Computed properties of Cd3Hg2STe4 (Imm2)

The starting structure is that of CdTe (F-43m), with 2/5 of the Cd replaced by Hg and 1/5 of the Te replaced by S in one ordered arrangement.

How was it computed?
r2SCAN: meta-GGA DFT (our DFT code), gave the structure
HSE06: hybrid DFT (our DFT code), at the r2SCAN geometry

Computing times, on virtual CPUs of a shared AMD EPYC server
Method | k-points | One run
r2SCAN (our DFT code) | 6×6×6 | 3.6 min on 1 CPU
rMS-RPBEl (VASP) | 6×6×6 | not given
r2SCAN+SOC (our DFT code) | 6×6×6 | 4.3 min on 6 CPUs
PBEsol0 (VASP) | 3×3×3 | not given
HSE06 (our DFT code) | 4×4×4 | 2.6 min on 4 CPUs
One run is the wall time to compute the 10-atom cell from scratch, at fixed geometry with those k-points, plus any analysis of its bands, orbitals and charges, which differs between methods. Semilocal runs correct the energies, forces and stresses of HSE06 (our DFT code) for a coarse k-mesh, and a single run's time leaves them out.

Spin-orbit coupling is left out of the properties listed below, though the crystal holds Hg and Te. The formation energy's elemental references include the S8 molecule. For the thermal conductivity, force constants were fitted to randomly displaced supercells, with k-meshes of their own, for the phonons' Boltzmann equation with three-phonon, four-phonon and isotope scattering. The crystal is perfect, ordered and at its 0 K volume, and conduction and scattering by electrons are left out. With r2SCAN or PBEsol, half of about 90 measured crystals came within a fifth and nine in ten within a factor of 2, not counting the softest and most anharmonic, for which no value is given. Heat that tunnels between modes is added, by Wigner's formula. Where a gap was too narrow for Born charges, long-range dipole forces are left out, which in tests changed a value by up to about 10%. A random alloy can conduct several times less than an ordered one, and tens of times less if its masses differ widely. A learned potential lacks long-range dipole forces, and is typically 10 to 25% from DFT. The HSE06 k-mesh is coarse, which can put its gap about 0.05 eV off.

Where are the atoms?
data_Cd3Hg2STe4
_symmetry_space_group_name_H-M 'Imm2'
_symmetry_Int_Tables_number 44
_cell_length_a 4.561
_cell_length_b 4.563
_cell_length_c 31.855
_cell_angle_alpha 90
_cell_angle_beta 90
_cell_angle_gamma 90
loop_
_atom_site_label
_atom_site_fract_x
_atom_site_fract_y
_atom_site_fract_z
S1 0 0.5 0.3499
Cd1 0 0 0.3898
Cd2 0 0 0.81
Cd3 0 0 0.2055
Te1 0.5 0 0.2578
Te2 0 0.5 0.153
Te3 0.5 0 0.0474
Te4 0.5 0 0.4419
Hg1 0 0 0.9946
Hg2 0 0 0.6001

What does the calculation predict?
Property | Method and value
Band gap (eV) | r2SCAN gives 0.28, HSE06 gives 0.66
Formation energy (eV/atom) | r2SCAN gives −0.448
Volume per atom (Å³) | r2SCAN gives 33.15
Mean lattice thermal conductivity at 300 K (W/(m K)) | r2SCAN gives 0.91

The r2SCAN gap is so narrow that the bands may be crossed or inverted. The hybrid PBEsol0 in the program VASP disagrees on the band gap, giving 1.14 eV. PBEsol in our DFT code disagrees on the mean lattice thermal conductivity at 300 K, giving 1.35 W/(m K).

What is known of its stability?
At 0 K, r2SCAN finds no imaginary vibration at the zone centre.